Relaxed structures: WCo2Ni

In WCo2Ni, one Ni atom in 8 was replaced by Fe, Pd or Ag. All runs used one cell of 32 atoms, in which the atoms and the lattice relaxed.

WCo2Ni (P4/mmm), relaxed in r2SCAN+SOC:
{"group": "P4/mmm", "cell": {"a": 3.621, "c": 3.469}, "sites": [["Co", "2e", 0, 0.5, 0.5], ["Ni", "1c", 0.5, 0.5, 0], ["W", "1a", 0, 0, 0]]}

WCo2Ni (P4/mmm), relaxed in HSE06:
{"group": "P4/mmm", "cell": {"a": 3.61, "c": 3.44}, "sites": [["Co", "2e", 0, 0.5, 0.5], ["Ni", "1c", 0.5, 0.5, 0], ["W", "1a", 0, 0, 0]]}

WCo2Ni (P4/mmm), relaxed in HISS:
{"group": "P4/mmm", "cell": {"a": 3.595, "c": 3.412}, "sites": [["Co", "2e", 0, 0.5, 0.5], ["Ni", "1c", 0.5, 0.5, 0], ["W", "1a", 0, 0, 0]]}

Fe substituting for Ni in WCo2Ni (P4/mmm), 1 in 8, relaxed in r2SCAN:
{"group": "I4/mmm", "cell": {"a": 7.212, "c": 13.983}, "sites": [["Co", "16n", 0, 0.2495, 0.126], ["Co", "16n", 0, 0.2501, 0.3753], ["Fe", "2a", 0, 0, 0], ["Ni", "2b", 0, 0, 0.5], ["Ni", "4c", 0, 0.5, 0], ["Ni", "4d", 0, 0.5, 0.25], ["Ni", "4e", 0, 0, 0.2517], ["W", "8f", 0.25, 0.25, 0.25], ["W", "8h", 0.2462, 0.2462, 0]]}

Fe substituting for Ni in WCo2Ni (P4/mmm), 1 in 8, relaxed in PBEsol:
{"group": "I4/mmm", "cell": {"a": 7.191, "c": 13.962}, "sites": [["Co", "16n", 0, 0.2495, 0.126], ["Co", "16n", 0, 0.25, 0.3753], ["Fe", "2a", 0, 0, 0], ["Ni", "2b", 0, 0, 0.5], ["Ni", "4c", 0, 0.5, 0], ["Ni", "4d", 0, 0.5, 0.25], ["Ni", "4e", 0, 0, 0.2516], ["W", "8f", 0.25, 0.25, 0.25], ["W", "8h", 0.2462, 0.2462, 0]]}

Fe substituting for Ni in WCo2Ni (P4/mmm), 1 in 8, relaxed in r2SCAN+SOC:
{"group": "I4/mmm", "cell": {"a": 7.211, "c": 13.98}, "sites": [["Co", "16n", 0, 0.2495, 0.374], ["Co", "16n", 0, 0.2501, 0.1247], ["Fe", "2b", 0, 0, 0.5], ["Ni", "2a", 0, 0, 0], ["Ni", "4c", 0, 0.5, 0], ["Ni", "4d", 0, 0.5, 0.25], ["Ni", "4e", 0, 0, 0.2483], ["W", "8f", 0.25, 0.25, 0.25], ["W", "8h", 0.2462, 0.2462, 0.5]]}

Fe substituting for Ni in WCo2Ni (P4/mmm), 1 in 8, relaxed in HSE06:
{"group": "I4/mmm", "cell": {"a": 7.179, "c": 13.904}, "sites": [["Co", "16n", 0, 0.2488, 0.126], ["Co", "16n", 0, 0.2502, 0.3754], ["Fe", "2a", 0, 0, 0], ["Ni", "2b", 0, 0, 0.5], ["Ni", "4c", 0, 0.5, 0], ["Ni", "4d", 0, 0.5, 0.25], ["Ni", "4e", 0, 0, 0.252], ["W", "8f", 0.25, 0.25, 0.25], ["W", "8h", 0.2461, 0.2461, 0]]}

Fe substituting for Ni in WCo2Ni (P4/mmm), 1 in 8, relaxed in HISS:
{"group": "I4/mmm", "cell": {"a": 7.15, "c": 13.793}, "sites": [["Co", "16n", 0, 0.2483, 0.1261], ["Co", "16n", 0, 0.2507, 0.3756], ["Fe", "2a", 0, 0, 0], ["Ni", "2b", 0, 0, 0.5], ["Ni", "4c", 0, 0.5, 0], ["Ni", "4d", 0, 0.5, 0.25], ["Ni", "4e", 0, 0, 0.2523], ["W", "8f", 0.25, 0.25, 0.25], ["W", "8h", 0.2463, 0.2463, 0]]}

Pd substituting for Ni in WCo2Ni (P4/mmm), 1 in 8, relaxed in r2SCAN:
{"group": "I4/mmm", "cell": {"a": 7.286, "c": 13.888}, "sites": [["Co", "16n", 0, 0.2502, 0.1253], ["Co", "16n", 0, 0.2544, 0.3734], ["Ni", "2a", 0, 0, 0], ["Ni", "4c", 0, 0.5, 0], ["Ni", "4d", 0, 0.5, 0.25], ["Ni", "4e", 0, 0, 0.2504], ["Pd", "2b", 0, 0, 0.5], ["W", "8f", 0.25, 0.25, 0.25], ["W", "8h", 0.2444, 0.2444, 0]]}

Pd substituting for Ni in WCo2Ni (P4/mmm), 1 in 8, relaxed in PBEsol:
{"group": "I4/mmm", "cell": {"a": 7.263, "c": 13.869}, "sites": [["Co", "16n", 0, 0.2501, 0.1253], ["Co", "16n", 0, 0.2543, 0.3735], ["Ni", "2a", 0, 0, 0], ["Ni", "4c", 0, 0.5, 0], ["Ni", "4d", 0, 0.5, 0.25], ["Ni", "4e", 0, 0, 0.2505], ["Pd", "2b", 0, 0, 0.5], ["W", "8f", 0.25, 0.25, 0.25], ["W", "8h", 0.2446, 0.2446, 0]]}

Pd substituting for Ni in WCo2Ni (P4/mmm), 1 in 8, relaxed in r2SCAN+SOC:
{"group": "I4/mmm", "cell": {"a": 7.284, "c": 13.889}, "sites": [["Co", "16n", 0, 0.2502, 0.1253], ["Co", "16n", 0, 0.2544, 0.3734], ["Ni", "2a", 0, 0, 0], ["Ni", "4c", 0, 0.5, 0], ["Ni", "4d", 0, 0.5, 0.25], ["Ni", "4e", 0, 0, 0.2504], ["Pd", "2b", 0, 0, 0.5], ["W", "8f", 0.25, 0.25, 0.25], ["W", "8h", 0.2444, 0.2444, 0]]}

Pd substituting for Ni in WCo2Ni (P4/mmm), 1 in 8, relaxed in HSE06:
{"group": "I4/mmm", "cell": {"a": 7.258, "c": 13.789}, "sites": [["Co", "16n", 0, 0.2507, 0.3749], ["Co", "16n", 0, 0.2536, 0.127], ["Ni", "2b", 0, 0, 0.5], ["Ni", "4c", 0, 0.5, 0], ["Ni", "4d", 0, 0.5, 0.25], ["Ni", "4e", 0, 0, 0.2499], ["Pd", "2a", 0, 0, 0], ["W", "8f", 0.25, 0.25, 0.25], ["W", "8h", 0.2441, 0.2441, 0.5]]}

Pd substituting for Ni in WCo2Ni (P4/mmm), 1 in 8, relaxed in HISS:
{"group": "I4/mmm", "cell": {"a": 7.228, "c": 13.684}, "sites": [["Co", "16n", 0, 0.2508, 0.1251], ["Co", "16n", 0, 0.2534, 0.3729], ["Ni", "2a", 0, 0, 0], ["Ni", "4c", 0, 0.5, 0], ["Ni", "4d", 0, 0.5, 0.25], ["Ni", "4e", 0, 0, 0.2499], ["Pd", "2b", 0, 0, 0.5], ["W", "8f", 0.25, 0.25, 0.25], ["W", "8h", 0.244, 0.244, 0]]}

Ag substituting for Ni in WCo2Ni (P4/mmm), 1 in 8, relaxed in r2SCAN:
{"group": "I4/mmm", "cell": {"a": 7.322, "c": 13.824}, "sites": [["Ag", "2b", 0, 0, 0.5], ["Co", "16n", 0, 0.2502, 0.1258], ["Co", "16n", 0, 0.2581, 0.3736], ["Ni", "2a", 0, 0, 0], ["Ni", "4c", 0, 0.5, 0], ["Ni", "4d", 0, 0.5, 0.25], ["Ni", "4e", 0, 0, 0.2517], ["W", "8f", 0.25, 0.25, 0.25], ["W", "8h", 0.2417, 0.2417, 0]]}

Ag substituting for Ni in WCo2Ni (P4/mmm), 1 in 8, relaxed in PBEsol:
{"group": "I4/mmm", "cell": {"a": 7.298, "c": 13.805}, "sites": [["Ag", "2b", 0, 0, 0.5], ["Co", "16n", 0, 0.2501, 0.1258], ["Co", "16n", 0, 0.2577, 0.3737], ["Ni", "2a", 0, 0, 0], ["Ni", "4c", 0, 0.5, 0], ["Ni", "4d", 0, 0.5, 0.25], ["Ni", "4e", 0, 0, 0.2517], ["W", "8f", 0.25, 0.25, 0.25], ["W", "8h", 0.242, 0.242, 0]]}

Ag substituting for Ni in WCo2Ni (P4/mmm), 1 in 8, relaxed in r2SCAN+SOC:
{"group": "I4/mmm", "cell": {"a": 7.321, "c": 13.822}, "sites": [["Ag", "2b", 0, 0, 0.5], ["Co", "16n", 0, 0.2502, 0.1258], ["Co", "16n", 0, 0.2582, 0.3737], ["Ni", "2a", 0, 0, 0], ["Ni", "4c", 0, 0.5, 0], ["Ni", "4d", 0, 0.5, 0.25], ["Ni", "4e", 0, 0, 0.2518], ["W", "8f", 0.25, 0.25, 0.25], ["W", "8h", 0.2417, 0.2417, 0]]}

Ag substituting for Ni in WCo2Ni (P4/mmm), 1 in 8, relaxed in HSE06:
{"group": "I4/mmm", "cell": {"a": 7.298, "c": 13.719}, "sites": [["Ag", "2b", 0, 0, 0.5], ["Co", "16n", 0, 0.2508, 0.1257], ["Co", "16n", 0, 0.2587, 0.3736], ["Ni", "2a", 0, 0, 0], ["Ni", "4c", 0, 0.5, 0], ["Ni", "4d", 0, 0.5, 0.25], ["Ni", "4e", 0, 0, 0.2514], ["W", "8f", 0.25, 0.25, 0.25], ["W", "8h", 0.2413, 0.2413, 0]]}

Ag substituting for Ni in WCo2Ni (P4/mmm), 1 in 8, relaxed in HISS:
{"group": "I4/mmm", "cell": {"a": 7.271, "c": 13.607}, "sites": [["Ag", "2b", 0, 0, 0.5], ["Co", "16n", 0, 0.2507, 0.1257], ["Co", "16n", 0, 0.2588, 0.3736], ["Ni", "2a", 0, 0, 0], ["Ni", "4c", 0, 0.5, 0], ["Ni", "4d", 0, 0.5, 0.25], ["Ni", "4e", 0, 0, 0.2514], ["W", "8f", 0.25, 0.25, 0.25], ["W", "8h", 0.2411, 0.2411, 0]]}
